Magnetic moments of LiMgCrF6 (P321)

The starting structure is that of LiMgAlF6 (P321), with Al replaced by Cr.

Method
VASP relaxed the atoms and the lattice in PBE+U, with PBE PAW potentials (Li_sv, F, Mg, Cr_pv), a 520 eV cutoff, Gaussian smearing of 0.05 eV, U = 3.7 eV on Cr d and 3×3×5 k-points along the computed cell's own vectors. r2SCAN was run once at that geometry, with no U, from the same starting spins. Its potential for Cr has the 3p shell in the core. The spins are collinear and spin–orbit coupling is left out, so no moment has an orbital part. An atom's moment is the part within a sphere round it, so the atoms' moments needn't add up to the cell's. In a test, such moments on V to Ni lay typically 0.2 to 0.4 μB from measured ordered moments. In a test, a search of spin orders like the one below ended with antiparallel spins for three in four known antiferromagnets, and with parallel ones for seven in eight ferromagnets.

Computing times, on virtual CPUs of a shared Intel Xeon server
Method | k-points | Work | Runs | Total CPU time
PBE+U (VASP) | 3×3×5 | 1 cell of 27 atoms, relaxed | 4 | 92 min
r2SCAN (VASP) | 3×3×5 | 1 cell of 27 atoms, fixed geometry | 1 | 50 min
A total includes any relaxation, mostly from another method's geometry, and further runs for band edges, spin states, other properties or references, whose cells and meshes can differ.

The PBE+U formation energy is against the pure elements, each relaxed by the same method but with no U on Cr. It includes the fitted corrections of Wang et al. (2021) that the Materials Project uses: −0.462 eV for each F and −1.999 eV for each Cr. In a test on known compounds, such values lay typically 0.05 eV per atom from measured enthalpies, and over 0.18 in one case of ten. It doesn't show whether the crystal is stable against other compounds.

Structure
The crystal is trigonal, P321 (No. 150), with a = 8.655 Å, c = 4.628 Å. These and the sites are of the conventional cell, and the computed one has 27 atoms.

Element | Site | Position | Spin moment in PBE+U (μB) | Spin moment in r2SCAN (μB)
Li | 3f | 0, 0.7003, 1/2 | 0.00 | 0.00
F | 6g | 0.0998, 0.2197, 0.2233 | 0.00 | 0.01
F | 6g | 0.1180, 0.5696, 0.2590 | 0.00 | 0.01
F | 6g | 0.4509, 0.2149, 0.2711 | 0.00 | 0.01
Mg | 3e | 0, 0.3577, 0 | 0.00 | 0.00
Cr | 1a | 0, 0, 0 | 2.92 | 2.87
Cr | 2d | 1/3, 2/3, 0.4948 | 2.91 | 2.87

Results
Property | Method and value
Net spin moment of the 27-atom cell | PBE+U gives 9.00 μB, r2SCAN gives 9.00 μB
Formation energy | PBE+U gives −3.369 eV/atom
Volume | PBE+U gives 11.12 Å³ per atom

In PBE+U the state given has parallel spins, and a gap at the computed k-points. Its spins started with sizes of 4 μB on Cr. The crystal was first relaxed from a start with parallel spins, and two other patterns of signs were then tried at that geometry. The first state is the one given. The nearest other had antiparallel spins that don't cancel, with a net moment of 3.00 μB for this cell, and lay within 1 meV per atom of Cr of it, above or below. So small a difference leaves the true order open. The relaxation kept the symmetry of the atoms and their starting spins. Any distortions of under 0.02 Å were then averaged out.